TaSi7C4Ge4 (P3m1)

TaSi7C4Ge4 was built from SnSi7C4Ge4 (P3m1; itself made from SiC by substitution) by replacing Sn by Ta.

How was it computed?
Structure relaxed by PBEsol in the program VASP. Relaxed separately: the machine-learned potential SevenNet-l3i5.

Computing times, on virtual CPUs of a shared server
Method | k-points | One run
PBEsol (VASP) | 11×11×2 | 4 min on 4 CPUs
SevenNet-l3i5 | n/a | 1.4 s on 1 CPU
One run is the wall time to compute the 16-atom cell from scratch, at fixed geometry with those k-points, plus any analysis of its bands, orbitals and charges, which differs between methods.

An atom moved by 1.0 Å as the cell relaxed, so its bonds may not be those that it was built with. The cell's proportions changed by 37% as it relaxed. A machine-learned potential finds that this structure, once disturbed, distorts and gains at least 131 meV per atom. The density of states is a broadened average over interpolated bands, and can be 20% or more from the value at the Fermi level itself. The formation energy's elemental references include diamond-cubic C.

Where are the atoms?
The crystal is trigonal, P3m1 (No. 156), with a = 3.087 Å, c = 28.430 Å. Its sites are C 1b (1/3, 2/3, 0.2962), 1c (2/3, 1/3, 0.2070), 1c (2/3, 1/3, 0.8677), 1a (0, 0, 0.1190); Si 1b (1/3, 2/3, 0.6394), 1a (0, 0, 0.0527), 1c (2/3, 1/3, 0.8028), 1c (2/3, 1/3, 0.3184), 1b (1/3, 2/3, 0.2295), 1a (0, 0, 0.4750), 1c (2/3, 1/3, 0.1408); Ge 1a (0, 0, 0.5692), 1b (1/3, 2/3, 0.9947), 1b (1/3, 2/3, 0.7302), 1c (2/3, 1/3, 0.4051); Ta 1b (1/3, 2/3, 0.9045).

What is known of its stability?
At 0 K, SevenNet-l3i5 finds it unstable, with imaginary vibration in a supercell of 64 atoms (down to 122i cm⁻¹). In PBEsol it is unstable against its elements.

What does the calculation predict?
Method | Formation energy (eV/atom) | Volume per atom (Å³) | Bulk modulus (GPa) | Density of states within 0.4 eV of E_F (states/eV per atom)
PBEsol | 0.237 | 14.66 | n/a | 0.30
SevenNet-l3i5 | 0.194 | 15.12 | 116 | n/a

It has no band gap in PBEsol, and the states at the Fermi level are mainly Ta d, Ge p and Si p. The tight-binding model GFN1-xTB has no result, as it relaxes the crystal to another structure.